Relaxed structures: HfTi4C2N3

In HfTi4C2N3, one Hf atom in 5 was replaced by Zr or Nb. All runs used one cell of 50 atoms, in which the atoms and the lattice relaxed.

HfTi4C2N3 (I4mm), relaxed in PBEsol:
{"group": "I4mm", "cell": {"a": 3.049, "c": 21.62}, "sites": [["C", "2a", 0, 0, 0.497], ["C", "2a", 0, 0, 0.898], ["Hf", "2a", 0, 0, 0.5998], ["N", "2a", 0, 0, 0.1025], ["N", "2a", 0, 0, 0.3001], ["N", "2a", 0, 0, 0.7033], ["Ti", "2a", 0, 0, 0.206], ["Ti", "2a", 0, 0, 0.3974], ["Ti", "2a", 0, 0, 0.8013], ["Ti", "2a", 0, 0, 0.9946]]}

HfTi4C2N3 (I4mm), relaxed in r2SCAN+SOC:
{"group": "I4mm", "cell": {"a": 3.069, "c": 21.78}, "sites": [["C", "2a", 0, 0, 0.4972], ["C", "2a", 0, 0, 0.8979], ["Hf", "2a", 0, 0, 0.5994], ["N", "2a", 0, 0, 0.103], ["N", "2a", 0, 0, 0.2999], ["N", "2a", 0, 0, 0.7031], ["Ti", "2a", 0, 0, 0.2066], ["Ti", "2a", 0, 0, 0.3974], ["Ti", "2a", 0, 0, 0.8017], ["Ti", "2a", 0, 0, 0.9937]]}

HfTi4C2N3 (I4mm), relaxed in HSE06:
{"group": "I4mm", "cell": {"a": 3.057, "c": 21.675}, "sites": [["C", "2a", 0, 0, 0.4968], ["C", "2a", 0, 0, 0.8978], ["Hf", "2a", 0, 0, 0.5995], ["N", "2a", 0, 0, 0.1031], ["N", "2a", 0, 0, 0.3], ["N", "2a", 0, 0, 0.7036], ["Ti", "2a", 0, 0, 0.2069], ["Ti", "2a", 0, 0, 0.3972], ["Ti", "2a", 0, 0, 0.8017], ["Ti", "2a", 0, 0, 0.9934]]}

Zr substituting for Hf in HfTi4C2N3 (I4mm), 1 in 5, relaxed in r2SCAN:
{"group": "I4", "cell": {"a": 6.87, "c": 21.795}, "sites": [["C", "2a", 0, 0, 0.1035], ["C", "2a", 0, 0, 0.7021], ["C", "8c", 0.1, 0.3001, 0.2022], ["C", "8c", 0.1002, 0.2999, 0.6029], ["Hf", "8c", 0.1007, 0.2999, 0.5006], ["N", "2a", 0, 0, 0.3002], ["N", "2a", 0, 0, 0.4969], ["N", "2a", 0, 0, 0.8958], ["N", "8c", 0.1, 0.3001, 0.8001], ["N", "8c", 0.1002, 0.2998, 0.3967], ["N", "8c", 0.1006, 0.3028, 0.9969], ["Ti", "2a", 0, 0, 0.2027], ["Ti", "2a", 0, 0, 0.3934], ["Ti", "2a", 0, 0, 0.6063], ["Ti", "2a", 0, 0, 0.7983], ["Ti", "8c", 0.0992, 0.2995, 0.8934], ["Ti", "8c", 0.0997, 0.2998, 0.2983], ["Ti", "8c", 0.0999, 0.2999, 0.7026], ["Ti", "8c", 0.0999, 0.3001, 0.1064], ["Zr", "2a", 0, 0, 0.0004]]}

Zr substituting for Hf in HfTi4C2N3 (I4mm), 1 in 5, relaxed in PBEsol:
{"group": "I4", "cell": {"a": 6.822, "c": 21.632}, "sites": [["C", "2a", 0, 0, 0.1037], ["C", "2a", 0, 0, 0.7019], ["C", "8c", 0.1, 0.3001, 0.2021], ["C", "8c", 0.1002, 0.2999, 0.6031], ["Hf", "8c", 0.1007, 0.2999, 0.5003], ["N", "2a", 0, 0, 0.3], ["N", "2a", 0, 0, 0.4974], ["N", "2a", 0, 0, 0.8958], ["N", "8c", 0.1, 0.3001, 0.7999], ["N", "8c", 0.1001, 0.2998, 0.3966], ["N", "8c", 0.1005, 0.3025, 0.9975], ["Ti", "2a", 0, 0, 0.2027], ["Ti", "2a", 0, 0, 0.394], ["Ti", "2a", 0, 0, 0.6054], ["Ti", "2a", 0, 0, 0.7986], ["Ti", "8c", 0.0992, 0.2995, 0.894], ["Ti", "8c", 0.0999, 0.2999, 0.2987], ["Ti", "8c", 0.0999, 0.3, 0.7025], ["Ti", "8c", 0.0999, 0.3, 0.1055], ["Zr", "2a", 0, 0, 0]]}

Zr substituting for Hf in HfTi4C2N3 (I4mm), 1 in 5, relaxed in r2SCAN+SOC:
{"group": "I4", "cell": {"a": 6.869, "c": 21.792}, "sites": [["C", "2a", 0, 0, 0.1035], ["C", "2a", 0, 0, 0.7021], ["C", "8c", 0.1, 0.3001, 0.2022], ["C", "8c", 0.1002, 0.2999, 0.6028], ["Hf", "8c", 0.1007, 0.2999, 0.5006], ["N", "2a", 0, 0, 0.3002], ["N", "2a", 0, 0, 0.4969], ["N", "2a", 0, 0, 0.8959], ["N", "8c", 0.1, 0.3002, 0.8001], ["N", "8c", 0.1002, 0.2998, 0.3968], ["N", "8c", 0.1006, 0.3029, 0.9969], ["Ti", "2a", 0, 0, 0.2027], ["Ti", "2a", 0, 0, 0.3935], ["Ti", "2a", 0, 0, 0.6063], ["Ti", "2a", 0, 0, 0.7983], ["Ti", "8c", 0.0992, 0.2995, 0.8934], ["Ti", "8c", 0.0997, 0.2998, 0.2983], ["Ti", "8c", 0.0998, 0.2999, 0.7026], ["Ti", "8c", 0.0999, 0.3001, 0.1064], ["Zr", "2a", 0, 0, 0.0004]]}

Zr substituting for Hf in HfTi4C2N3 (I4mm), 1 in 5, relaxed in HSE06:
{"group": "I4", "cell": {"a": 6.839, "c": 21.68}, "sites": [["C", "2a", 0, 0, 0.1037], ["C", "2a", 0, 0, 0.7022], ["C", "8c", 0.1001, 0.3001, 0.2023], ["C", "8c", 0.1002, 0.3, 0.6033], ["Hf", "8c", 0.1006, 0.3, 0.5005], ["N", "2a", 0, 0, 0.3], ["N", "2a", 0, 0, 0.4969], ["N", "2a", 0, 0, 0.8957], ["N", "8c", 0.0999, 0.3001, 0.8], ["N", "8c", 0.1002, 0.2998, 0.3963], ["N", "8c", 0.1005, 0.3022, 0.9969], ["Ti", "2a", 0, 0, 0.2028], ["Ti", "2a", 0, 0, 0.3932], ["Ti", "2a", 0, 0, 0.6066], ["Ti", "2a", 0, 0, 0.7984], ["Ti", "8c", 0.0981, 0.2986, 0.8932], ["Ti", "8c", 0.0987, 0.2991, 0.2982], ["Ti", "8c", 0.0997, 0.2999, 0.7028], ["Ti", "8c", 0.0999, 0.3, 0.1066], ["Zr", "2a", 0, 0, 0.0003]]}

Nb substituting for Hf in HfTi4C2N3 (I4mm), 1 in 5, relaxed in r2SCAN:
{"group": "I4", "cell": {"a": 6.857, "c": 21.72}, "sites": [["C", "2a", 0, 0, 0.1011], ["C", "2a", 0, 0, 0.7021], ["C", "8c", 0.1, 0.3, 0.202], ["C", "8c", 0.1004, 0.3, 0.6028], ["Hf", "8c", 0.1036, 0.3019, 0.5004], ["N", "2a", 0, 0, 0.3001], ["N", "2a", 0, 0, 0.497], ["N", "2a", 0, 0, 0.897], ["N", "8c", 0.1002, 0.3003, 0.8003], ["N", "8c", 0.1007, 0.3001, 0.3969], ["N", "8c", 0.1015, 0.3018, 0.9977], ["Nb", "2a", 0, 0, 0.0013], ["Ti", "2a", 0, 0, 0.2015], ["Ti", "2a", 0, 0, 0.3942], ["Ti", "2a", 0, 0, 0.6057], ["Ti", "2a", 0, 0, 0.7988], ["Ti", "8c", 0.0978, 0.2973, 0.8945], ["Ti", "8c", 0.0998, 0.2996, 0.2983], ["Ti", "8c", 0.0999, 0.3001, 0.7023], ["Ti", "8c", 0.1002, 0.3003, 0.1053]]}

Nb substituting for Hf in HfTi4C2N3 (I4mm), 1 in 5, relaxed in PBEsol:
{"group": "I4", "cell": {"a": 6.809, "c": 21.56}, "sites": [["C", "2a", 0, 0, 0.1013], ["C", "2a", 0, 0, 0.702], ["C", "8c", 0.1, 0.3, 0.2018], ["C", "8c", 0.1003, 0.3001, 0.6029], ["Hf", "8c", 0.1023, 0.3017, 0.5001], ["N", "2a", 0, 0, 0.2998], ["N", "2a", 0, 0, 0.4975], ["N", "2a", 0, 0, 0.897], ["N", "8c", 0.1002, 0.3003, 0.8001], ["N", "8c", 0.1004, 0.3001, 0.3968], ["N", "8c", 0.1013, 0.3003, 0.9981], ["Nb", "2a", 0, 0, 0.0004], ["Ti", "2a", 0, 0, 0.2017], ["Ti", "2a", 0, 0, 0.3946], ["Ti", "2a", 0, 0, 0.6049], ["Ti", "2a", 0, 0, 0.7992], ["Ti", "8c", 0.098, 0.2976, 0.895], ["Ti", "8c", 0.0999, 0.3002, 0.7023], ["Ti", "8c", 0.1001, 0.2998, 0.2987], ["Ti", "8c", 0.1002, 0.3, 0.1045]]}

Nb substituting for Hf in HfTi4C2N3 (I4mm), 1 in 5, relaxed in r2SCAN+SOC:
{"group": "I4", "cell": {"a": 6.856, "c": 21.717}, "sites": [["C", "2a", 0, 0, 0.1011], ["C", "2a", 0, 0, 0.7021], ["C", "8c", 0.1, 0.3001, 0.202], ["C", "8c", 0.1004, 0.3, 0.6027], ["Hf", "8c", 0.1036, 0.3019, 0.5004], ["N", "2a", 0, 0, 0.3001], ["N", "2a", 0, 0, 0.497], ["N", "2a", 0, 0, 0.897], ["N", "8c", 0.1002, 0.3003, 0.8003], ["N", "8c", 0.1007, 0.3001, 0.3969], ["N", "8c", 0.1015, 0.3019, 0.9977], ["Nb", "2a", 0, 0, 0.0012], ["Ti", "2a", 0, 0, 0.2015], ["Ti", "2a", 0, 0, 0.3943], ["Ti", "2a", 0, 0, 0.6057], ["Ti", "2a", 0, 0, 0.7988], ["Ti", "8c", 0.0978, 0.2974, 0.8945], ["Ti", "8c", 0.0998, 0.2996, 0.2983], ["Ti", "8c", 0.0999, 0.3001, 0.7022], ["Ti", "8c", 0.1002, 0.3003, 0.1052]]}

Nb substituting for Hf in HfTi4C2N3 (I4mm), 1 in 5, relaxed in HSE06:
{"group": "I4", "cell": {"a": 6.826, "c": 21.598}, "sites": [["C", "2a", 0, 0, 0.1013], ["C", "2a", 0, 0, 0.7022], ["C", "8c", 0.1001, 0.3001, 0.2021], ["C", "8c", 0.1006, 0.2999, 0.6032], ["Hf", "8c", 0.1047, 0.3024, 0.5003], ["N", "2a", 0, 0, 0.3001], ["N", "2a", 0, 0, 0.4969], ["N", "2a", 0, 0, 0.8968], ["N", "8c", 0.1006, 0.3009, 0.8002], ["N", "8c", 0.1009, 0.3, 0.3964], ["N", "8c", 0.1018, 0.3029, 0.9977], ["Nb", "2a", 0, 0, 0.0004], ["Ti", "2a", 0, 0, 0.2018], ["Ti", "2a", 0, 0, 0.394], ["Ti", "2a", 0, 0, 0.6058], ["Ti", "2a", 0, 0, 0.7993], ["Ti", "8c", 0.0969, 0.2965, 0.8945], ["Ti", "8c", 0.0995, 0.3, 0.7024], ["Ti", "8c", 0.1, 0.2998, 0.1053], ["Ti", "8c", 0.1003, 0.3003, 0.2983]]}
